Crystal record: Rb3HgCr2Ge2 (Pmmn)

The starting structure is that of K3AuGe4 (Pmmn), with the Ge on one of its sites replaced by Cr, K replaced by Rb, and Au replaced by Hg.

VASP relaxed the atoms and the lattice in PBE, with PBE PAW potentials (Cr_pv, Ge_d, Rb_sv, Hg), a 520 eV cutoff, Gaussian smearing of 0.1 eV and 4×2×4 k-points along the computed cell's own vectors. The spins are collinear and spin–orbit coupling is left out, so no moment has an orbital part. An atom's moment is the part within a sphere round it, so the atoms' moments needn't add up to the cell's. In a test, such moments on V to Ni lay typically 0.2 to 0.4 μB from measured ordered moments. In a test, a search of spin orders like the one below ended with antiparallel spins for three in four known antiferromagnets, and with parallel ones for seven in eight ferromagnets.

Computing times, on virtual CPUs of a shared server
Method | k-points | Work | Runs | Total CPU time
PBE (VASP) | 4×2×4 | 1 cell of 16 atoms, relaxed | 6 | 9.6 h
A total includes any relaxation, mostly from another method's geometry, and further runs for band edges, spin states, other properties or references, whose cells and meshes can differ.

The PBE formation energy is against the pure elements, each relaxed by the same method, and has no fitted corrections. In a test on known compounds, such values lay typically 0.05 eV per atom from measured enthalpies, and over 0.18 in one case of ten.

The crystal is orthorhombic, Pmmn (No. 59, origin choice 1), with a = 7.318 Å, b = 12.508 Å, c = 6.540 Å. These and the sites are of the conventional cell, and the computed one has 16 atoms.

Element | Site | Position | Spin moment in PBE (μB)
Cr | 4e | 0, 0.3868, 0.6514 | 3.76
Ge | 4f | 0.3112, 0, 0.0973 | −0.15
Rb | 2a | 0, 0, 0.6195 | 0.01
Rb | 4e | 0, 0.2237, 0.1405 | 0.02
Hg | 2b | 0, 1/2, 0.2795 | 0.02

Property | Method and value
Net spin moment of the 16-atom cell | PBE gives 17.40 μB
Formation energy | PBE gives 0.395 eV/atom
Volume | PBE gives 37.41 Å³ per atom

In PBE the state given has parallel spins, and no gap or one of under 0.1 eV. Its spins started with sizes of 3 μB on Cr. The crystal was first relaxed from a start with parallel spins, and two other patterns of signs were then tried at that geometry. The first state is the one given. The nearest other had antiparallel spins that cancel, and lay 2 meV per atom of Cr above it. So small a difference leaves the true order open. The relaxation kept the symmetry of the atoms and their starting spins. Any distortions of under 0.02 Å were then averaged out.

As the formation energy is positive, the crystal is unstable against its elements in this method.